Monoclinic CaPbC4N4S4 from first principles

This crystal was derived from PbC2N2S2 (C2/c) by replacing 50% of the Pb by Ba in an ordered pattern, then replacing Ba by Ca.

We optimised the atoms and lattice with plane-wave HSE06 in our DFT code, keeping the symmetry. For comparison we relaxed it with r2SCAN (our DFT code) and r2SCAN+SOC (our DFT code).

Computing times, on virtual CPUs of a shared AMD EPYC server
Method | k-points | One run
HSE06 (our DFT code) | 3×3×2 | 72 s on 1 CPU
r2SCAN (our DFT code) | 5×5×3 | 67 s on 1 CPU
r2SCAN+SOC (our DFT code) | 5×5×3 | 1.9 min on 4 CPUs
DD-r2SCANH (VASP) | 3×3×2 | not given
One run is the wall time to compute the 14-atom cell from scratch, at fixed geometry with those k-points, plus any analysis of its bands, orbitals and charges, which differs between methods. One run of DD-r2SCANH (VASP) leaves out the run for its permittivity. Semilocal runs correct the energies, forces and stresses of HSE06 (our DFT code) for a coarse k-mesh, and a single run's time leaves them out.

The formation energy's elemental references include diamond-cubic C and the S8 molecule. The HSE06 k-mesh is coarse, which can put its gap about 0.05 eV off.

Method | Band gap (eV) | Formation energy (eV/atom) | Volume per atom (Å³) | Harmonic-mean electron mass (m_e)
HSE06 | 3.78 | −0.155 | 18.73 | n/a
r2SCAN | 3.16 | −0.276 | 18.17 | 0.910
r2SCAN+SOC | 2.69 | −0.254 | 18.18 | n/a

In HSE06 the gap is indirect. The hybrid DD-r2SCANH in the program VASP disagrees on the band gap, giving 4.73 eV.

At 0 K, HSE06 finds no imaginary vibration at the zone centre.

The crystal is monoclinic (C2). Its primitive cell in extended XYZ format, in Å:
14
Lattice="5.0178 -3.2164 0.108 5.0178 3.2164 0.108 -0.1626 0 8.118" pbc="T T T"
C 6.028 -0.877 7.49
C 3.806 0.91 0.95
C 3.764 -0.877 4.903
C 6.148 0.91 3.325
N 5.454 -1.759 8.001
N 4.406 1.867 0.622
N 4.338 -1.759 4.392
N 5.548 1.867 3.653
S 6.998 -0.379 2.836
S 2.924 0.33 5.612
S 2.957 -0.379 1.439
S 6.867 0.33 6.781
Ca 4.977 -2.628 2.138
Pb 4.896 2.445 6.197

Ca has 4 N at 2.50 to 2.53 Å; Pb has 4 N at 2.69 to 2.92 and 2 S at 2.95 Å.